Relaxed structures: Au2Cu3NiSn2

In Au2Cu3NiSn2, every Sn atom was replaced by Ga, In or Bi. Each began in the structure of Au2Cu3NiSn2, and the atoms and the lattice relaxed within its symmetry.

Au2Cu3NiSn2 (Amm2), relaxed in PBEsol:
{"group": "Amm2", "cell": {"a": 4.268, "b": 5.697, "c": 10.092}, "sites": [["Au", "4d", 0, 0.2423, 0.0722], ["Cu", "2a", 0, 0, 0.8462], ["Cu", "4e", 0.5, 0.2294, 0.9129], ["Ni", "2b", 0.5, 0, 0.1783], ["Sn", "2a", 0, 0, 0.3273], ["Sn", "2b", 0.5, 0, 0.6779]]}

Au2Cu3NiSn2 (Amm2), relaxed in r2SCAN+rVV10:
{"group": "Amm2", "cell": {"a": 4.266, "b": 5.706, "c": 10.133}, "sites": [["Au", "4d", 0, 0.242, 0.0718], ["Cu", "2a", 0, 0, 0.8465], ["Cu", "4e", 0.5, 0.2289, 0.9116], ["Ni", "2b", 0.5, 0, 0.1811], ["Sn", "2a", 0, 0, 0.3276], ["Sn", "2b", 0.5, 0, 0.6779]]}

Au2Cu3NiSn2 (Amm2), relaxed in HSE06:
{"group": "Amm2", "cell": {"a": 4.365, "b": 5.736, "c": 10.061}, "sites": [["Au", "4d", 0, 0.2427, 0.0727], ["Cu", "2a", 0, 0, 0.8423], ["Cu", "4e", 0.5, 0.2322, 0.9138], ["Ni", "2b", 0.5, 0, 0.1838], ["Sn", "2a", 0, 0, 0.3261], ["Sn", "2b", 0.5, 0, 0.6748]]}

Au2Cu3NiSn2 (Amm2), relaxed in HSE12+SOC:
{"group": "Amm2", "cell": {"a": 4.366, "b": 5.711, "c": 10.023}, "sites": [["Au", "4d", 0, 0.2431, 0.0729], ["Cu", "2a", 0, 0, 0.8417], ["Cu", "4e", 0.5, 0.2329, 0.9144], ["Ni", "2b", 0.5, 0, 0.1837], ["Sn", "2a", 0, 0, 0.3257], ["Sn", "2b", 0.5, 0, 0.6744]]}

Au2Cu3NiGa2 (Amm2), relaxed in PBEsol (doubtful: two programs disagree under PBEsol):
{"group": "Amm2", "cell": {"a": 4.247, "b": 5.42, "c": 9.395}, "sites": [["Au", "4d", 0, 0.2485, 0.0784], ["Cu", "2a", 0, 0, 0.8332], ["Cu", "4e", 0.5, 0.2437, 0.9107], ["Ga", "2a", 0, 0, 0.3286], ["Ga", "2b", 0.5, 0, 0.6763], ["Ni", "2b", 0.5, 0, 0.1838]]}

Au2Cu3NiGa2 (Amm2), relaxed in r2SCAN+rVV10:
{"group": "Amm2", "cell": {"a": 4.241, "b": 5.42, "c": 9.427}, "sites": [["Au", "4d", 0, 0.2485, 0.078], ["Cu", "2a", 0, 0, 0.8328], ["Cu", "4e", 0.5, 0.2435, 0.9103], ["Ga", "2a", 0, 0, 0.3284], ["Ga", "2b", 0.5, 0, 0.6768], ["Ni", "2b", 0.5, 0, 0.1855]]}

Au2Cu3NiGa2 (Amm2), relaxed in HSE06:
{"group": "Amm2", "cell": {"a": 4.323, "b": 5.447, "c": 9.488}, "sites": [["Au", "4d", 0, 0.2489, 0.0778], ["Cu", "2a", 0, 0, 0.8318], ["Cu", "4e", 0.5, 0.2437, 0.9123], ["Ga", "2a", 0, 0, 0.326], ["Ga", "2b", 0.5, 0, 0.6754], ["Ni", "2b", 0.5, 0, 0.1867]]}

Au2Cu3NiGa2 (Amm2), relaxed in HSE12+SOC:
{"group": "Amm2", "cell": {"a": 4.323, "b": 5.352, "c": 9.598}, "sites": [["Au", "4d", 0, 0.2485, 0.0759], ["Cu", "2a", 0, 0, 0.8295], ["Cu", "4e", 0.5, 0.2439, 0.9145], ["Ga", "2a", 0, 0, 0.3245], ["Ga", "2b", 0.5, 0, 0.675], ["Ni", "2b", 0.5, 0, 0.1903]]}

Au2Cu3NiIn2 (Amm2), relaxed in PBEsol:
{"group": "Amm2", "cell": {"a": 4.415, "b": 5.559, "c": 9.768}, "sites": [["Au", "4d", 0, 0.245, 0.0746], ["Cu", "2a", 0, 0, 0.84], ["Cu", "4e", 0.5, 0.2342, 0.9179], ["In", "2a", 0, 0, 0.3266], ["In", "2b", 0.5, 0, 0.6758], ["Ni", "2b", 0.5, 0, 0.1724]]}

Au2Cu3NiIn2 (Amm2), relaxed in r2SCAN+rVV10:
{"group": "Amm2", "cell": {"a": 4.418, "b": 5.565, "c": 9.787}, "sites": [["Au", "4d", 0, 0.245, 0.0743], ["Cu", "2a", 0, 0, 0.8401], ["Cu", "4e", 0.5, 0.2341, 0.9175], ["In", "2a", 0, 0, 0.3264], ["In", "2b", 0.5, 0, 0.6759], ["Ni", "2b", 0.5, 0, 0.1739]]}

Au2Cu3NiIn2 (Amm2), relaxed in HSE06:
{"group": "Amm2", "cell": {"a": 4.476, "b": 5.485, "c": 10.118}, "sites": [["Au", "4d", 0, 0.2462, 0.0709], ["Cu", "2a", 0, 0, 0.8389], ["Cu", "4e", 0.5, 0.2389, 0.9199], ["In", "2a", 0, 0, 0.3212], ["In", "2b", 0.5, 0, 0.678], ["Ni", "2b", 0.5, 0, 0.1803]]}

Au2Cu3NiIn2 (Amm2), relaxed in HSE12+SOC:
{"group": "Amm2", "cell": {"a": 4.486, "b": 5.464, "c": 10.063}, "sites": [["Au", "4d", 0, 0.2465, 0.0706], ["Cu", "2a", 0, 0, 0.8375], ["Cu", "4e", 0.5, 0.2389, 0.921], ["In", "2a", 0, 0, 0.3207], ["In", "2b", 0.5, 0, 0.6777], ["Ni", "2b", 0.5, 0, 0.1808]]}

Au2Cu3NiBi2 (Amm2), relaxed in PBEsol:
{"group": "Amm2", "cell": {"a": 4.149, "b": 5.443, "c": 12.081}, "sites": [["Au", "4d", 0, 0.2478, 0.5608], ["Bi", "2a", 0, 0, 0.3013], ["Bi", "2b", 0.5, 0, 0.7065], ["Cu", "2a", 0, 0, 0.8754], ["Cu", "4e", 0.5, 0.2403, 0.9318], ["Ni", "2b", 0.5, 0, 0.1316]]}

Au2Cu3NiBi2 (Amm2), relaxed in r2SCAN+rVV10:
{"group": "Amm2", "cell": {"a": 4.134, "b": 5.473, "c": 12.135}, "sites": [["Au", "4d", 0, 0.2484, 0.56], ["Bi", "2a", 0, 0, 0.303], ["Bi", "2b", 0.5, 0, 0.7054], ["Cu", "2a", 0, 0, 0.8748], ["Cu", "4e", 0.5, 0.2384, 0.9305], ["Ni", "2b", 0.5, 0, 0.1359]]}

Au2Cu3NiBi2 (Amm2), relaxed in HSE06:
{"group": "Amm2", "cell": {"a": 4.253, "b": 5.614, "c": 11.722}, "sites": [["Au", "4d", 0, 0.2491, 0.0625], ["Bi", "2a", 0, 0, 0.3064], ["Bi", "2b", 0.5, 0, 0.6943], ["Cu", "2a", 0, 0, 0.8705], ["Cu", "4e", 0.5, 0.234, 0.9283], ["Ni", "2b", 0.5, 0, 0.1472]]}

Au2Cu3NiBi2 (Amm2), relaxed in HSE12+SOC:
{"group": "Amm2", "cell": {"a": 4.27, "b": 5.594, "c": 11.682}, "sites": [["Au", "4d", 0, 0.248, 0.0617], ["Bi", "2a", 0, 0, 0.3075], ["Bi", "2b", 0.5, 0, 0.6921], ["Cu", "2a", 0, 0, 0.8694], ["Cu", "4e", 0.5, 0.2345, 0.9296], ["Ni", "2b", 0.5, 0, 0.1484]]}

Au2Cu3NiGa2 (Amm2), held on the lattice of Au2Cu3NiSn2, relaxed in r2SCAN:
{"group": "Amm2", "cell": {"a": 4.262, "b": 5.743, "c": 10.247}, "sites": [["Au", "4d", 0, 0.2466, 0.0745], ["Cu", "2a", 0, 0, 0.8392], ["Cu", "4e", 0.5, 0.2399, 0.9017], ["Ga", "2a", 0, 0, 0.3279], ["Ga", "2b", 0.5, 0, 0.6806], ["Ni", "2b", 0.5, 0, 0.1997]]}

Au2Cu3NiGa2 (Amm2), held on the lattice of Au2Cu3NiSn2, relaxed in PBEsol:
{"group": "Amm2", "cell": {"a": 4.268, "b": 5.697, "c": 10.092}, "sites": [["Au", "4d", 0, 0.2467, 0.0757], ["Cu", "2a", 0, 0, 0.8373], ["Cu", "4e", 0.5, 0.2411, 0.9049], ["Ga", "2a", 0, 0, 0.3275], ["Ga", "2b", 0.5, 0, 0.679], ["Ni", "2b", 0.5, 0, 0.1951]]}

Au2Cu3NiGa2 (Amm2), held on the lattice of Au2Cu3NiSn2, relaxed in r2SCAN+rVV10:
{"group": "Amm2", "cell": {"a": 4.266, "b": 5.705, "c": 10.135}, "sites": [["Au", "4d", 0, 0.2467, 0.0751], ["Cu", "2a", 0, 0, 0.8373], ["Cu", "4e", 0.5, 0.2398, 0.9035], ["Ga", "2a", 0, 0, 0.328], ["Ga", "2b", 0.5, 0, 0.6797], ["Ni", "2b", 0.5, 0, 0.1978]]}

Au2Cu3NiGa2 (Amm2), held on the lattice of Au2Cu3NiSn2, relaxed in HSE06:
{"group": "Amm2", "cell": {"a": 4.365, "b": 5.736, "c": 10.061}, "sites": [["Au", "4d", 0, 0.2471, 0.0761], ["Cu", "2a", 0, 0, 0.8333], ["Cu", "4e", 0.5, 0.2418, 0.9086], ["Ga", "2a", 0, 0, 0.3238], ["Ga", "2b", 0.5, 0, 0.6752], ["Ni", "2b", 0.5, 0, 0.1984]]}

Au2Cu3NiGa2 (Amm2), held on the lattice of Au2Cu3NiSn2, relaxed in HSE12+SOC:
{"group": "Amm2", "cell": {"a": 4.365, "b": 5.711, "c": 10.024}, "sites": [["Au", "4d", 0, 0.247, 0.0762], ["Cu", "2a", 0, 0, 0.8317], ["Cu", "4e", 0.5, 0.2417, 0.9104], ["Ga", "2a", 0, 0, 0.3232], ["Ga", "2b", 0.5, 0, 0.6732], ["Ni", "2b", 0.5, 0, 0.1986]]}
